Relaxed structures: Ca2Pd3

Films of Ca2Pd3 with (110) faces were cut to different thicknesses. Each has the bulk's composition, and bare surfaces. The in-plane lattice was held at the bulk's, and all atoms relaxed.

Ca2Pd3 (Cmce), relaxed in PBEsol:
{"group": "Cmce", "cell": {"a": 5.395, "b": 9.455, "c": 8.077}, "sites": [["Ca", "8f", 0, 0.1539, 0.4034], ["Pd", "4a", 0, 0, 0], ["Pd", "8e", 0.25, 0.104, 0.75]]}

Ca2Pd3 (Cmce), relaxed in r2SCAN+rVV10:
{"group": "Cmce", "cell": {"a": 5.428, "b": 9.471, "c": 8.089}, "sites": [["Ca", "8f", 0, 0.1541, 0.4032], ["Pd", "4a", 0, 0, 0], ["Pd", "8e", 0.25, 0.1046, 0.75]]}

The (110) surface of Ca2Pd3 (Cmce), 4.7 Å film, relaxed in r2SCAN:
10
Lattice="8.1354 0 0 0 5.4852 0 0 0 16.7862" pbc="T T F"
Ca 4.639 1.44 6.594
Pd 5.73 4.167 6.616
Pd 0.035 2.914 7.086
Ca 7.787 0.076 8.034
Pd 2.148 1.755 8.071
Pd 6.216 2.465 8.715
Ca 3.72 4.144 8.752
Pd 4.103 1.306 9.7
Pd 1.662 0.053 10.171
Ca 0.571 2.78 10.193

The (110) surface of Ca2Pd3 (Cmce), 4.7 Å film, relaxed in PBEsol:
10
Lattice="8.0763 0 0 0 5.4434 0 0 0 16.7862" pbc="T T F"
Ca 4.629 1.414 6.614
Pd 5.702 4.12 6.632
Pd 0.039 2.92 7.126
Pd 2.127 1.71 8.049
Ca 7.694 0.095 8.081
Pd 6.165 2.478 8.737
Ca 3.656 4.093 8.705
Pd 4.077 1.268 9.661
Pd 1.664 0.068 10.154
Ca 0.591 2.774 10.173

The (110) surface of Ca2Pd3 (Cmce), 4.7 Å film, relaxed in r2SCAN+rVV10:
10
Lattice="8.089 0 0 0 5.4583 0 0 0 16.7862" pbc="T T F"
Ca 4.603 1.435 6.582
Pd 5.696 4.146 6.614
Pd 0.043 2.9 7.079
Ca 7.741 0.074 8.037
Pd 2.139 1.741 8.077
Pd 6.184 2.458 8.709
Ca 3.696 4.126 8.749
Pd 4.087 1.299 9.707
Pd 1.652 0.053 10.172
Ca 0.559 2.765 10.205

The (110) surface of Ca2Pd3 (Cmce), 7.0 Å film, relaxed in r2SCAN:
15
Lattice="8.1354 0 0 0 5.4852 0 0 0 19.1306" pbc="T T F"
Ca 4.829 1.485 6.63
Pd 5.759 4.255 6.691
Pd 0.072 3.12 7.303
Pd 2.01 1.471 7.927
Ca 3.071 4.131 8.032
Ca 7.5 0.133 8.658
Pd 6.175 2.815 8.9
Pd 4.068 1.435 9.565
Pd 1.96 0.055 10.231
Ca 0.635 2.737 10.473
Ca 5.065 4.224 11.099
Pd 6.126 1.399 11.203
Pd 8.063 5.235 11.827
Pd 2.377 4.1 12.44
Ca 3.307 1.385 12.5

The (110) surface of Ca2Pd3 (Cmce), 7.0 Å film, relaxed in PBEsol:
15
Lattice="8.0763 0 0 0 5.4434 0 0 0 19.1306" pbc="T T F"
Ca 4.814 1.463 6.662
Pd 5.736 4.214 6.722
Pd 0.076 3.091 7.33
Pd 1.999 1.442 7.928
Ca 3.064 4.082 8.044
Ca 7.44 0.136 8.68
Pd 6.132 2.8 8.919
Pd 4.038 1.424 9.565
Pd 1.944 0.048 10.211
Ca 0.637 2.712 10.451
Ca 5.013 4.209 11.086
Pd 6.078 1.406 11.203
Pd 8 5.2 11.8
Pd 2.34 4.077 12.409
Ca 3.262 1.385 12.469

The (110) surface of Ca2Pd3 (Cmce), 7.0 Å film, relaxed in r2SCAN+rVV10:
15
Lattice="8.089 0 0 0 5.4583 0 0 0 19.1306" pbc="T T F"
Ca 4.804 1.479 6.622
Pd 5.734 4.238 6.694
Pd 0.08 3.11 7.307
Pd 1.997 1.45 7.927
Ca 3.059 4.106 8.034
Ca 7.449 0.136 8.666
Pd 6.141 2.81 8.901
Pd 4.044 1.428 9.565
Pd 1.948 0.045 10.229
Ca 0.64 2.72 10.465
Ca 5.03 4.208 11.096
Pd 6.092 1.406 11.204
Pd 8.009 5.204 11.824
Pd 2.355 4.076 12.436
Ca 3.285 1.377 12.509

The (110) surface of Ca2Pd3 (Cmce), 9.4 Å film, relaxed in r2SCAN:
20
Lattice="8.1354 0 0 0 5.4852 0 0 0 21.475" pbc="T T F"
Ca 4.946 1.526 6.72
Pd 5.801 4.294 6.736
Pd 0.073 3.053 7.263
Pd 2.051 1.444 7.888
Ca 3.02 4.172 7.898
Ca 7.58 0.112 8.675
Pd 6.253 2.859 8.964
Pd 4.011 1.662 9.631
Pd 2.067 0.023 10.244
Ca 0.806 2.689 10.402
Ca 4.874 4.316 11.072
Pd 6.135 1.497 11.231
Pd 8.079 5.343 11.844
Pd 2.186 4.146 12.511
Ca 3.512 1.408 12.8
Pd 6.119 0.075 13.587
Ca 7.087 2.833 13.577
Pd 4.141 3.952 14.212
Pd 1.733 2.711 14.739
Ca 0.879 5.479 14.755

The (110) surface of Ca2Pd3 (Cmce), 9.4 Å film, relaxed in PBEsol:
20
Lattice="8.0763 0 0 0 5.4434 0 0 0 21.475" pbc="T T F"
Ca 4.919 1.497 6.758
Pd 5.778 4.25 6.761
Pd 0.077 3.025 7.309
Pd 2.033 1.407 7.902
Ca 3.019 4.117 7.934
Ca 7.512 0.116 8.708
Pd 6.19 2.849 8.982
Pd 3.974 1.641 9.638
Pd 2.043 0.012 10.245
Ca 0.797 2.664 10.393
Ca 4.835 4.288 11.082
Pd 6.082 1.496 11.23
Pd 8.013 5.311 11.837
Pd 2.152 4.103 12.493
Ca 3.474 1.392 12.767
Ca 7.057 2.835 13.541
Pd 6.071 0.101 13.573
Pd 4.115 3.927 14.166
Ca 0.881 0.011 14.717
Pd 1.74 2.702 14.714

The (110) surface of Ca2Pd3 (Cmce), 9.4 Å film, relaxed in r2SCAN+rVV10:
20
Lattice="8.089 0 0 0 5.4583 0 0 0 21.475" pbc="T T F"
Ca 4.919 1.525 6.71
Pd 5.772 4.282 6.745
Pd 0.079 3.05 7.269
Pd 2.033 1.43 7.894
Ca 3.007 4.15 7.907
Ca 7.526 0.12 8.692
Pd 6.218 2.855 8.967
Pd 3.988 1.653 9.628
Pd 2.055 0.017 10.247
Ca 0.803 2.677 10.403
Ca 4.847 4.294 11.072
Pd 6.1 1.495 11.228
Pd 8.033 5.317 11.847
Pd 2.174 4.116 12.508
Ca 3.481 1.393 12.783
Pd 6.078 0.083 13.581
Ca 7.051 2.821 13.568
Pd 4.123 3.92 14.206
Pd 1.728 2.688 14.73
Ca 0.875 5.446 14.765
